Relaxed structures: CaCdF2I2

In CaCdF2I2, every Cd atom was replaced by Mg, Zn or Hg. Each began in the structure of CaCdF2I2, and the atoms and the lattice relaxed within its symmetry.

CaHgF2I2 (R-3m), unstable to distortion according to a learned potential, relaxed in PBE (VASP):
{"group": "R-3m", "cell": {"a": 5.991, "c": 21.325}, "sites": [["Ca", "3b", 0, 0, 0.5], ["F", "6c", 0, 0, 0.4024], ["Hg", "3a", 0, 0, 0], ["I", "6c", 0, 0, 0.123]]}

CaMgF2I2 (R-3m), held on the lattice of CaCdF2I2, relaxed in PBE (VASP):
{"group": "R-3m", "cell": {"a": 5.926, "c": 21.168}, "sites": [["Ca", "3b", 0, 0, 0.5], ["F", "6c", 0, 0, 0.3998], ["I", "6c", 0, 0, 0.123], ["Mg", "3a", 0, 0, 0]]}
